Au3B2 (R-3c)

This crystal was derived from Pt3B2 (R-3c) by replacing Pt by Au.

Our DFT code relaxed the cell in PBEsol, with our DFT code's soft PAW datasets, plane waves to 420 eV, Gaussian smearing of 0.1 eV. A copy was also relaxed with the machine-learned potential PET-OMAD-S and r2SCAN (our DFT code).

Computing times, on virtual CPUs of a shared AMD EPYC server
Method | k-points | One run
PBEsol (our DFT code) | 6×6×6 | 23 s on 1 CPU
r2SCAN (our DFT code) | 6×6×6 | 42 s on 1 CPU
M11-L (VASP) | 6×6×6 | not given
HISS+SOC (our DFT code) | 6×6×6 | 2.9 min on 16 CPUs
HSE06 (our DFT code) | 6×6×6 | 48 s on 6 CPUs
PET-OMAD-S | n/a | under 1 s on 1 CPU
One run is the wall time to compute the 10-atom cell from scratch, at fixed geometry with those k-points, plus any analysis of its bands, orbitals and charges, which differs between methods.

The cell's proportions changed by 23% as it relaxed. A machine-learned potential finds that this structure, once disturbed, distorts and gains at least 145 meV per atom. PBEsol: This metal's shear constants change too much with the k-mesh or smearing to give. The density of states is a broadened average over interpolated bands, and can be 20% or more from the value at the Fermi level itself.

The crystal is trigonal (R-3c). Its primitive cell in POSCAR format:
Au3B2
1.0
2.8679 1.6558 4.6733
-2.8679 1.6558 4.6733
0 -3.3116 4.6733
B Au
4 6
Direct
0.1914 0.1914 0.1914
0.8086 0.8086 0.8086
0.3086 0.3086 0.3086
0.6914 0.6914 0.6914
0.654 0.846 0.25
0.346 0.154 0.75
0.25 0.654 0.846
0.75 0.346 0.154
0.846 0.25 0.654
0.154 0.75 0.346

At 0 K, PET-OMAD-S finds it unstable against strain. In PBEsol it is unstable against its elements.

Method | Formation energy (eV/atom) | Volume per atom (Å³) | Bulk modulus (GPa) | Density of states at E_F (states/eV per atom)
PBEsol | 0.491 | 13.32 | 178 | 0.26
PET-OMAD-S | 0.495 | 13.41 | n/a | n/a
r2SCAN | 0.546 | 13.75 | n/a | 0.25

It has no band gap in PBEsol, and the states at the Fermi level are mainly B p and Au d. It has none in HISS+SOC or HSE06 either.